Relaxed structures from a DFT study of interstitial Ta in CdSe (P63mc)

They can include metastable forms and reference structures, such as a clean host or a free molecule. Learned potentials proposed many of the starting structures, and made any amorphous part.

A periodic cell (Cd24Se24Ta, charge +5), relaxed in DD-RSH-CAM:
49
Lattice="8.6326 0 -7.0431 -4.3163 7.476 -7.0431 4.3163 7.476 7.0431" pbc="T T T"
Ta 4.507 7.58 -12.837
Se 4.434 4.888 -7.905
Se 2.003 8.654 -7.923
Se 6.473 8.874 -7.902
Cd 6.405 6.391 -7.087
Cd 4.177 9.862 -7.103
Cd 2.353 6.217 -7.044
Cd -0.1 9.958 -6.96
Cd 8.67 10.026 -6.946
Se 6.831 13.881 -4.695
Se 8.674 2.23 -4.582
Se -2.331 6.412 -4.603
Se 6.412 6.249 -4.477
Se 4.426 9.92 -4.497
Se 2.249 6.359 -4.447
Se 0.161 10.086 -4.357
Se 4.222 2.547 -4.328
Se 8.706 9.87 -4.33
Cd 0.407 4.898 -3.487
Cd 4.322 5.049 -3.461
Cd 8.604 5.37 -3.531
Cd 6.505 8.691 -3.469
Cd 2.288 8.786 -3.451
Cd 4.147 12.263 -3.548
Cd 6.255 1.278 -3.44
Cd 10.857 8.695 -3.371
Cd -1.855 8.885 -3.385
Cd 8.607 12.254 -3.417
Cd 0.075 12.53 -3.374
Se 8.368 4.841 -0.998
Se 0.025 5.354 -0.957
Se 4.656 12.3 -0.992
Se 4.195 4.923 -0.845
Se 6.554 8.626 -0.845
Se 2.183 8.85 -0.836
Se 1.837 1.097 -0.627
Se 10.958 8.608 -0.643
Se 0.041 12.66 -0.647
Cd -0.154 2.971 -0.262
Cd 10.477 5.991 -0.279
Cd 2.548 13.437 -0.312
Cd 6.318 6.177 0.051
Cd 2.252 6.4 0.082
Cd 4.425 9.85 0.052
Cd 8.647 9.874 0.089
Se 2.25 6.235 2.725
Se 6.522 6.268 2.705
Se 4.291 9.996 2.708
Cd 6.416 8.729 3.545

A periodic cell (Cd24Se24Ta, charge +4, net moment 1 μB), relaxed in DD-RSH-CAM:
49
Lattice="8.6326 0 -7.0431 -4.3163 7.476 -7.0431 4.3163 7.476 7.0431" pbc="T T T"
Ta 4.652 7.32 -12.898
Se 4.41 4.955 -7.9
Se 1.969 8.722 -7.87
Se 6.459 8.854 -7.922
Cd 8.423 2.886 -7.183
Cd 6.453 6.375 -7.084
Cd 4.188 9.853 -7.055
Cd 4.273 2.467 -6.958
Cd 2.326 6.279 -7.023
Cd 8.609 10.068 -6.972
Se 8.6 2.159 -4.589
Se -2.208 6.301 -4.579
Se 6.78 13.926 -4.623
Se 6.484 6.161 -4.468
Se 4.421 9.885 -4.45
Se 2.231 6.36 -4.414
Se 8.637 9.923 -4.363
Se 4.192 2.544 -4.32
Se 0.101 10.095 -4.274
Cd 4.415 12.331 -3.667
Cd 8.653 5.075 -3.585
Cd 0.384 4.853 -3.493
Cd 4.325 5.04 -3.473
Cd 6.521 8.609 -3.484
Cd 10.779 8.718 -3.457
Cd 2.11 1.228 -3.419
Cd 6.295 1.356 -3.409
Cd 2.248 8.802 -3.422
Cd -2.02 8.908 -3.444
Cd 8.563 12.308 -3.418
Cd 0.107 12.582 -3.408
Se 8.424 4.829 -0.983
Se 4.714 12.284 -1.045
Se 0.032 5.259 -0.949
Se 6.532 8.626 -0.854
Se 4.22 4.976 -0.84
Se 10.812 8.705 -0.785
Se 2.138 8.86 -0.804
Se 1.921 1.157 -0.596
Se 0.046 12.753 -0.612
Cd 2.627 13.528 -0.511
Cd 10.421 6.163 -0.207
Cd 4.404 9.853 0.036
Cd 6.368 6.177 0.058
Cd 2.218 6.384 0.081
Cd 4.203 2.561 0.157
Se 2.229 6.218 2.726
Se 6.619 6.242 2.729
Se 4.304 9.942 2.691

A periodic cell (Cd24Se24Ta, charge +3, net moment 2 μB), relaxed in DD-RSH-CAM:
49
Lattice="8.6326 0 -7.0431 -4.3163 7.476 -7.0431 4.3163 7.476 7.0431" pbc="T T T"
Ta 4.328 7.476 -13.212
Se 4.407 4.9 -7.867
Se 2.01 8.669 -7.875
Se 6.479 8.867 -7.86
Cd 8.551 2.99 -7.15
Cd 2.289 6.203 -7.011
Cd 6.398 6.383 -7.012
Cd 4.19 9.848 -7.011
Cd 4.384 2.408 -6.926
Cd -0.115 9.956 -6.925
Cd 8.668 10.051 -6.922
Se 8.63 2.246 -4.555
Se -2.351 6.389 -4.574
Se 6.712 13.825 -4.567
Se 6.438 6.184 -4.4
Se 2.142 6.31 -4.399
Se 4.409 9.948 -4.401
Se 4.23 2.501 -4.303
Se 8.704 9.905 -4.299
Se 0.065 10.035 -4.308
Cd -0.001 5.03 -3.664
Cd 4.394 12.447 -3.672
Cd 8.597 4.929 -3.646
Cd 4.254 5.014 -3.481
Cd 6.528 8.658 -3.479
Cd 2.234 8.784 -3.462
Cd 0.067 12.521 -3.46
Cd 2.08 1.253 -3.433
Cd 6.363 1.314 -3.426
Cd 10.842 8.626 -3.435
Cd -2.036 8.811 -3.409
Cd 8.672 12.347 -3.419
Se 8.353 4.8 -1.011
Se -0.048 5.318 -1.028
Se 4.603 12.318 -1.029
Se 4.192 4.931 -0.841
Se 6.581 8.65 -0.839
Se 2.169 8.835 -0.828
Se 1.911 1.156 -0.682
Se 10.985 8.583 -0.69
Se 0.018 12.66 -0.72
Cd 2.557 13.476 -0.156
Cd 10.424 5.925 -0.138
Cd 6.326 6.191 0.033
Cd 2.172 6.356 0.033
Cd 4.423 9.867 0.029
Se 2.163 6.158 2.686
Se 6.538 6.263 2.687
Se 4.274 9.989 2.685

A periodic cell (Cd24Se24Ta, charge +2, net moment 3 μB), relaxed in DD-RSH-CAM:
49
Lattice="8.6326 0 -7.0431 -4.3163 7.476 -7.0431 4.3163 7.476 7.0431" pbc="T T T"
Ta 4.328 7.481 -13.243
Cd 4.351 4.886 -10.447
Se 2.042 8.677 -7.854
Se 4.382 4.901 -7.842
Se 6.493 8.828 -7.842
Cd 2.26 6.202 -6.996
Cd 6.412 6.34 -6.996
Cd 4.227 9.86 -7.001
Cd 4.383 2.394 -6.944
Cd -0.103 9.954 -6.936
Cd 8.661 10.078 -6.934
Se 8.631 2.265 -4.507
Se -2.332 6.365 -4.516
Se 6.69 13.801 -4.523
Se 6.452 6.183 -4.378
Se 2.136 6.297 -4.377
Se 4.394 9.965 -4.382
Se 4.263 2.496 -4.317
Se 8.689 9.919 -4.309
Se 0.048 10.037 -4.312
Cd 8.615 4.886 -3.654
Cd -0.056 5.054 -3.664
Cd 4.421 12.486 -3.669
Cd 2.097 1.274 -3.451
Cd 4.261 5.001 -3.486
Cd 6.52 8.667 -3.483
Cd 2.216 8.785 -3.471
Cd 0.069 12.529 -3.459
Cd 6.384 1.281 -3.416
Cd -2.051 8.791 -3.403
Se 8.395 4.812 -1
Se -0.051 5.248 -1.006
Se 4.554 12.344 -1.011
Se 1.996 1.188 -0.751
Se 4.21 4.94 -0.844
Se 10.924 8.596 -0.754
Se 6.551 8.661 -0.841
Se 2.153 8.819 -0.832
Se 0.01 12.636 -0.757
Cd -0.05 2.888 -0.118
Cd 10.452 5.986 -0.123
Cd 2.516 13.545 -0.134
Cd 6.351 6.19 0.021
Cd 2.157 6.332 0.018
Cd 4.393 9.887 0.021
Se 2.163 6.165 2.668
Se 6.539 6.27 2.671
Se 4.278 10.001 2.671
Cd 2.2 8.639 3.584

A periodic cell (Cd24Se24Ta, charge +1, net moment 2 μB), relaxed in DD-RSH-CAM:
49
Lattice="8.6326 0 -7.0431 -4.3163 7.476 -7.0431 4.3163 7.476 7.0431" pbc="T T T"
Ta 4.289 7.856 -13.365
Cd 4.348 4.989 -10.512
Cd 2.046 8.745 -10.359
Cd 6.588 8.748 -10.338
Se 4.421 4.892 -7.886
Se 1.976 8.619 -7.764
Se 6.524 8.857 -7.74
Cd 2.29 6.136 -6.978
Cd 6.417 6.344 -6.971
Cd 4.189 9.787 -6.99
Cd -0.163 9.938 -6.879
Cd 8.681 10.195 -6.934
Se -2.31 6.408 -4.593
Se 6.675 13.858 -4.591
Se 6.468 6.176 -4.356
Se 2.173 6.298 -4.363
Se 4.395 9.98 -4.375
Se 8.633 2.169 -4.325
Se 4.281 2.494 -4.334
Se 0.023 10.039 -4.256
Se 8.685 9.977 -4.305
Cd 8.626 4.796 -3.708
Cd -0.086 5.121 -3.706
Cd 4.466 12.523 -3.676
Cd 2.123 1.262 -3.45
Cd 4.281 4.983 -3.459
Cd 6.528 8.68 -3.493
Cd 10.81 8.656 -3.46
Cd 2.217 8.8 -3.469
Cd 0.052 12.548 -3.435
Se 8.319 4.686 -1.051
Se -0.047 5.395 -1.073
Se 4.647 12.234 -1.03
Se 2.112 1.032 -0.787
Se 4.174 4.921 -0.82
Se 10.778 8.412 -0.798
Se 6.556 8.599 -0.843
Se 2.154 8.875 -0.821
Se 0.019 12.76 -0.767
Cd -0.064 3 -0.214
Cd 10.371 5.895 -0.167
Cd 2.601 13.48 -0.18
Cd 6.364 6.121 0.014
Cd 2.15 6.382 0.02
Cd 4.428 9.827 0.071
Cd 8.706 9.849 0.071
Se 2.145 6.174 2.656
Se 6.543 6.25 2.659
Se 4.288 10.016 2.715

A periodic cell (Cd24Se24Ta, charge -1), relaxed in DD-RSH-CAM:
49
Lattice="8.6326 0 -7.0431 -4.3163 7.476 -7.0431 4.3163 7.476 7.0431" pbc="T T T"
Ta 4.366 7.515 -11.608
Cd 4.345 5.553 -9.716
Cd 2.713 8.45 -9.656
Cd 6.075 8.482 -9.711
Se 4.26 4.817 -7.253
Se 2.019 8.806 -7.209
Se 6.607 8.761 -7.207
Cd -0.385 9.898 -6.795
Cd 8.777 10.246 -6.792
Cd 2.104 6.236 -6.651
Cd 6.437 6.164 -6.663
Cd 4.337 9.973 -6.656
Se 8.733 2.507 -5.004
Se -2.143 6.272 -5.025
Se 6.515 13.794 -5.011
Se 4.687 2.273 -4.19
Se -0.367 9.783 -4.178
Se 8.68 10.409 -4.184
Se 6.471 6.239 -4.055
Se 2.159 6.231 -4.043
Se 4.327 10.007 -4.05
Cd 8.659 4.807 -3.701
Cd -0.189 5.058 -3.716
Cd 4.53 12.621 -3.731
Cd 4.306 4.754 -3.46
Cd 6.694 8.847 -3.496
Cd 1.98 8.855 -3.488
Se 2.098 1.295 -1.237
Se 10.708 8.65 -1.23
Se 0.064 12.397 -1.243
Se -0.226 5.125 -1.055
Se 4.547 12.548 -1.064
Se 8.586 4.728 -1.04
Se 4.209 4.872 -0.782
Se 6.578 8.667 -0.818
Se 2.125 8.817 -0.807
Cd -0.122 2.536 -0.562
Cd 10.786 6.108 -0.569
Cd 2.23 13.711 -0.596
Cd 6.471 6.11 -0.177
Cd 2.038 6.245 -0.182
Cd 4.392 10.024 -0.209
Cd 8.799 9.676 0.249
Se 2.104 6.24 2.486
Se 6.533 6.185 2.489
Se 4.359 10.03 2.463
Cd 4.311 4.882 3.149
Cd 2.093 8.807 3.172
Cd 6.6 8.776 3.17
